Relaxed structures: InGa2Sb3

In InGa2Sb3, every Sb atom was replaced by N, P or As. Each began in the structure of InGa2Sb3, and the atoms and the lattice relaxed within its symmetry.

InGa2Sb3 (Imm2), relaxed in r2SCAN (our DFT code):
{"group": "Imm2", "cell": {"a": 4.433, "b": 13.299, "c": 6.277}, "sites": [["Ga", "4d", 0, 0.3313, 0.9999], ["In", "2a", 0, 0, 0.9993], ["Sb", "2b", 0, 0.5, 0.7734], ["Sb", "4d", 0, 0.174, 0.7387]]}

InGa2Sb3 (Imm2), relaxed in AM05 (VASP):
{"group": "Imm2", "cell": {"a": 4.429, "b": 13.288, "c": 6.269}, "sites": [["Ga", "4d", 0, 0.3313, 0.9999], ["In", "2a", 0, 0, 0.9992], ["Sb", "2b", 0, 0.5, 0.7728], ["Sb", "4d", 0, 0.1738, 0.7391]]}

InGa2N3 (Imm2), relaxed in r2SCAN (our DFT code):
{"group": "Imm2", "cell": {"a": 3.281, "b": 9.892, "c": 4.676}, "sites": [["Ga", "4d", 0, 0.3305, 0.9991], ["In", "2a", 0, 0, 0.9981], ["N", "2b", 0, 0.5, 0.7899], ["N", "4d", 0, 0.1788, 0.732]]}

InGa2N3 (Imm2), relaxed in AM05 (SIESTA):
{"group": "Imm2", "cell": {"a": 3.297, "b": 9.937, "c": 4.698}, "sites": [["Ga", "4d", 0, 0.3303, 0.0007], ["In", "2a", 0, 0, 0.0022], ["N", "2b", 0, 0.5, 0.2097], ["N", "4d", 0, 0.1789, 0.2684]]}

InGa2P3 (Imm2), relaxed in r2SCAN (our DFT code):
{"group": "Imm2", "cell": {"a": 3.951, "b": 11.874, "c": 5.615}, "sites": [["Ga", "4d", 0, 0.3309, 0.9995], ["In", "2a", 0, 0, 0.9991], ["P", "2b", 0, 0.5, 0.7788], ["P", "4d", 0, 0.1754, 0.7366]]}

InGa2P3 (Imm2), relaxed in AM05 (SIESTA):
{"group": "Imm2", "cell": {"a": 3.966, "b": 11.908, "c": 5.628}, "sites": [["Ga", "4d", 0, 0.3309, 0.9996], ["In", "2a", 0, 0, 0.9992], ["P", "2b", 0, 0.5, 0.7776], ["P", "4d", 0, 0.175, 0.7369]]}

InGa2As3 (Imm2), relaxed in r2SCAN (our DFT code):
{"group": "Imm2", "cell": {"a": 4.104, "b": 12.322, "c": 5.823}, "sites": [["As", "2b", 0, 0.5, 0.2231], ["As", "4d", 0, 0.1749, 0.2627], ["Ga", "4d", 0, 0.331, 0.0005], ["In", "2a", 0, 0, 0.0005]]}

InGa2As3 (Imm2), relaxed in AM05 (VASP):
{"group": "Imm2", "cell": {"a": 4.107, "b": 12.322, "c": 5.819}, "sites": [["As", "2b", 0, 0.5, 0.7761], ["As", "4d", 0, 0.1746, 0.7375], ["Ga", "4d", 0, 0.331, 0.9997], ["In", "2a", 0, 0, 0.9995]]}
